Crystal record: NbReP2 (Pmm2)

NbReP2 was modelled from WMoP2 (Pmm2; itself made from MoP by substitution) by replacing Mo by Re, then replacing W by Nb.

The geometry is from PBEsol (VASP, 450 eV cutoff) under symmetry constraints. Values from the machine-learned potential PET-OMAD-S follow a separate relaxation.

Computing times, on virtual CPUs of a shared server
Method | k-points | One run
PBEsol (VASP) | 11×11×7 | 78 s on 1 CPU
PET-OMAD-S | n/a | under 1 s on 1 CPU
One run is the wall time to compute the 4-atom cell from scratch, at fixed geometry with those k-points, plus any analysis of its bands, orbitals and charges, which differs between methods.

The density of states is a broadened average over interpolated bands, and can be 20% or more from the value at the Fermi level itself. The formation energy's elemental references include orthorhombic P.

{"space_group": "Pmm2 (No. 25)", "abc_angstrom": [3.216, 3.217, 5.629], "angles": [90, 90, 90], "sites": [["P", "1d", 0.5, 0.5, 0.1628], ["P", "1b", 0, 0.5, 0.6711], ["Re", "1a", 0, 0, 0.9989], ["Nb", "1c", 0.5, 0, 0.5006]]}

Property | Method and value
Formation energy (eV/atom) | PBEsol gives −0.683, PET-OMAD-S gives −0.692
Volume per atom (Å³) | PBEsol gives 14.56, PET-OMAD-S gives 14.49
Bulk modulus (GPa) | PET-OMAD-S gives 213
Density of states within 0.4 eV of E_F (states/eV per atom) | PBEsol gives 0.48

It has no band gap in PBEsol, and the states at the Fermi level are mainly Re d and Nb d.

At 0 K, PET-OMAD-S finds it unstable, with imaginary vibration in a supercell of 16 atoms (down to 66i cm⁻¹).